Relaxed structures: Sr6Ag3AlSn2

A uniaxial stress strained Sr6Ag3AlSn2 along [001]. Positive strain is tensile. Indices refer to the conventional cell of the ordered crystal (C2). The atoms and the rest of the lattice relaxed, so that the only stress is the imposed one.

Sr6Ag3AlSn2 (C2), relaxed in PBEsol:
{"group": "C2", "cell": {"a": 10.624, "b": 12.099, "c": 6.501, "beta": 113.91}, "sites": [["Ag", "2a", 0, 0.2895, 0], ["Ag", "4c", 0.16, 0.7995, 0.3369], ["Al", "2b", 0, 0.9126, 0.5], ["Sn", "4c", 0.176, 0.4236, 0.8547], ["Sr", "2a", 0, 0.0009, 0], ["Sr", "2b", 0, 0.2145, 0.5], ["Sr", "4c", 0.1636, 0.4961, 0.3419], ["Sr", "4c", 0.1677, 0.708, 0.8358]]}

Sr6Ag3AlSn2 (C2), relaxed in HSE06:
{"group": "C2", "cell": {"a": 10.853, "b": 12.459, "c": 6.597, "beta": 114.87}, "sites": [["Ag", "2a", 0, 0.2899, 0], ["Ag", "4c", 0.1586, 0.8007, 0.3339], ["Al", "2b", 0, 0.9138, 0.5], ["Sn", "4c", 0.1801, 0.4239, 0.8639], ["Sr", "2a", 0, 0.0009, 0], ["Sr", "2b", 0, 0.2157, 0.5], ["Sr", "4c", 0.1618, 0.494, 0.3439], ["Sr", "4c", 0.1697, 0.7072, 0.8355]]}

Sr6Ag3AlSn2 (C2), -1% uniaxial strain along [001], relaxed in PBEsol:
{"group": "C2", "cell": {"a": 10.626, "b": 12.17, "c": 6.435, "beta": 114.06}, "sites": [["Ag", "2a", 0, 0.2894, 0], ["Ag", "4c", 0.1598, 0.7993, 0.3361], ["Al", "2b", 0, 0.9127, 0.5], ["Sn", "4c", 0.1771, 0.4238, 0.8569], ["Sr", "2a", 0, 0.0015, 0], ["Sr", "2b", 0, 0.2146, 0.5], ["Sr", "4c", 0.1632, 0.4962, 0.3427], ["Sr", "4c", 0.1678, 0.7076, 0.8361]]}

Sr6Ag3AlSn2 (C2), -1% uniaxial strain along [001], relaxed in r2SCAN:
{"group": "C2", "cell": {"a": 10.791, "b": 12.385, "c": 6.515, "beta": 114.27}, "sites": [["Ag", "2a", 0, 0.2866, 0], ["Ag", "4c", 0.1582, 0.8, 0.336], ["Al", "2b", 0, 0.9129, 0.5], ["Sn", "4c", 0.1783, 0.4251, 0.8585], ["Sr", "2a", 0, 0.0006, 0], ["Sr", "2b", 0, 0.2166, 0.5], ["Sr", "4c", 0.1617, 0.4943, 0.3419], ["Sr", "4c", 0.1702, 0.7083, 0.837]]}

Sr6Ag3AlSn2 (C2), -1% uniaxial strain along [001], relaxed in HSE06:
{"group": "C2", "cell": {"a": 10.856, "b": 12.503, "c": 6.532, "beta": 114.76}, "sites": [["Ag", "2a", 0, 0.2896, 0], ["Ag", "4c", 0.1584, 0.8008, 0.3331], ["Al", "2b", 0, 0.9133, 0.5], ["Sn", "4c", 0.1807, 0.424, 0.8645], ["Sr", "2a", 0, 0.0013, 0], ["Sr", "2b", 0, 0.2158, 0.5], ["Sr", "4c", 0.1613, 0.4941, 0.3441], ["Sr", "4c", 0.1701, 0.7071, 0.836]]}

Sr6Ag3AlSn2 (C2), +1% uniaxial strain along [001], relaxed in PBEsol:
{"group": "C2", "cell": {"a": 10.62, "b": 12.011, "c": 6.566, "beta": 113.48}, "sites": [["Ag", "2a", 0, 0.2898, 0], ["Ag", "4c", 0.1603, 0.7997, 0.3381], ["Al", "2b", 0, 0.9121, 0.5], ["Sn", "4c", 0.1744, 0.4234, 0.8514], ["Sr", "2a", 0, 0, 0], ["Sr", "2b", 0, 0.2144, 0.5], ["Sr", "4c", 0.164, 0.4962, 0.3406], ["Sr", "4c", 0.1678, 0.7086, 0.8355]]}

Sr6Ag3AlSn2 (C2), +1% uniaxial strain along [001], relaxed in r2SCAN:
{"group": "C2", "cell": {"a": 10.788, "b": 12.256, "c": 6.647, "beta": 114.1}, "sites": [["Ag", "2a", 0, 0.2874, 0], ["Ag", "4c", 0.1586, 0.8003, 0.3381], ["Al", "2b", 0, 0.913, 0.5], ["Sn", "4c", 0.1763, 0.4247, 0.8551], ["Sr", "2a", 0, 0.9992, 0], ["Sr", "2b", 0, 0.2163, 0.5], ["Sr", "4c", 0.1625, 0.4941, 0.3408], ["Sr", "4c", 0.17, 0.7089, 0.8363]]}

Sr6Ag3AlSn2 (C2), +1% uniaxial strain along [001], relaxed in HSE06:
{"group": "C2", "cell": {"a": 10.852, "b": 12.412, "c": 6.663, "beta": 114.94}, "sites": [["Ag", "2a", 0, 0.2903, 0], ["Ag", "4c", 0.1588, 0.8007, 0.3347], ["Al", "2b", 0, 0.9142, 0.5], ["Sn", "4c", 0.1795, 0.4238, 0.8632], ["Sr", "2a", 0, 0.0005, 0], ["Sr", "2b", 0, 0.2156, 0.5], ["Sr", "4c", 0.1621, 0.4939, 0.3436], ["Sr", "4c", 0.1694, 0.7073, 0.835]]}

Sr6Ag3AlSn2 (C2), +2% uniaxial strain along [001], relaxed in PBEsol:
{"group": "C2", "cell": {"a": 10.615, "b": 11.884, "c": 6.631, "beta": 112.64}, "sites": [["Ag", "2a", 0, 0.29, 0], ["Ag", "4c", 0.161, 0.8, 0.3395], ["Al", "2b", 0, 0.9111, 0.5], ["Sn", "4c", 0.1724, 0.4229, 0.8468], ["Sr", "2a", 0, 0.9988, 0], ["Sr", "2b", 0, 0.2141, 0.5], ["Sr", "4c", 0.1641, 0.4966, 0.3387], ["Sr", "4c", 0.168, 0.7095, 0.8353]]}

Sr6Ag3AlSn2 (C2), +2% uniaxial strain along [001], relaxed in r2SCAN:
{"group": "C2", "cell": {"a": 10.783, "b": 12.156, "c": 6.712, "beta": 113.56}, "sites": [["Ag", "2a", 0, 0.2879, 0], ["Ag", "4c", 0.1591, 0.8008, 0.3395], ["Al", "2b", 0, 0.9119, 0.5], ["Sn", "4c", 0.1745, 0.4243, 0.8511], ["Sr", "2a", 0, 0.9981, 0], ["Sr", "2b", 0, 0.2161, 0.5], ["Sr", "4c", 0.1627, 0.4944, 0.3394], ["Sr", "4c", 0.1702, 0.7095, 0.8363]]}

Sr6Ag3AlSn2 (C2), +2% uniaxial strain along [001], relaxed in HSE06:
{"group": "C2", "cell": {"a": 10.85, "b": 12.368, "c": 6.728, "beta": 114.99}, "sites": [["Ag", "2a", 0, 0.2907, 0], ["Ag", "4c", 0.1589, 0.8006, 0.3357], ["Al", "2b", 0, 0.9146, 0.5], ["Sn", "4c", 0.179, 0.4235, 0.8626], ["Sr", "2a", 0, 0.0001, 0], ["Sr", "2b", 0, 0.2157, 0.5], ["Sr", "4c", 0.1625, 0.4939, 0.3433], ["Sr", "4c", 0.1692, 0.7074, 0.8344]]}

Sr6Ag3AlSn2 (C2), +2% uniaxial strain along [001], other dimensions held, relaxed in PBEsol:
{"group": "C2", "cell": {"a": 10.658, "b": 12.101, "c": 6.63, "beta": 114.34}, "sites": [["Ag", "2a", 0, 0.2904, 0], ["Ag", "4c", 0.1597, 0.8004, 0.3379], ["Al", "2b", 0, 0.9126, 0.5], ["Sn", "4c", 0.1752, 0.4231, 0.8532], ["Sr", "2a", 0, 0.9999, 0], ["Sr", "2b", 0, 0.2149, 0.5], ["Sr", "4c", 0.164, 0.4952, 0.3408], ["Sr", "4c", 0.1678, 0.7084, 0.8348]]}

Sr6Ag3AlSn2 (C2), +2% uniaxial strain along [001], other dimensions held, relaxed in r2SCAN:
{"group": "C2", "cell": {"a": 10.826, "b": 12.324, "c": 6.713, "beta": 114.68}, "sites": [["Ag", "2a", 0, 0.2878, 0], ["Ag", "4c", 0.1581, 0.8007, 0.3385], ["Al", "2b", 0, 0.9135, 0.5], ["Sn", "4c", 0.1767, 0.4245, 0.856], ["Sr", "2a", 0, 0.9989, 0], ["Sr", "2b", 0, 0.2169, 0.5], ["Sr", "4c", 0.1625, 0.4933, 0.3407], ["Sr", "4c", 0.17, 0.709, 0.8358]]}

Sr6Ag3AlSn2 (C2), +2% uniaxial strain along [001], other dimensions held, relaxed in HSE06:
{"group": "C2", "cell": {"a": 10.891, "b": 12.458, "c": 6.729, "beta": 115.29}, "sites": [["Ag", "2a", 0, 0.2906, 0], ["Ag", "4c", 0.1585, 0.801, 0.3353], ["Al", "2b", 0, 0.9144, 0.5], ["Sn", "4c", 0.1794, 0.4236, 0.863], ["Sr", "2a", 0, 0.9999, 0], ["Sr", "2b", 0, 0.2161, 0.5], ["Sr", "4c", 0.1623, 0.4933, 0.3432], ["Sr", "4c", 0.1696, 0.7076, 0.8349]]}
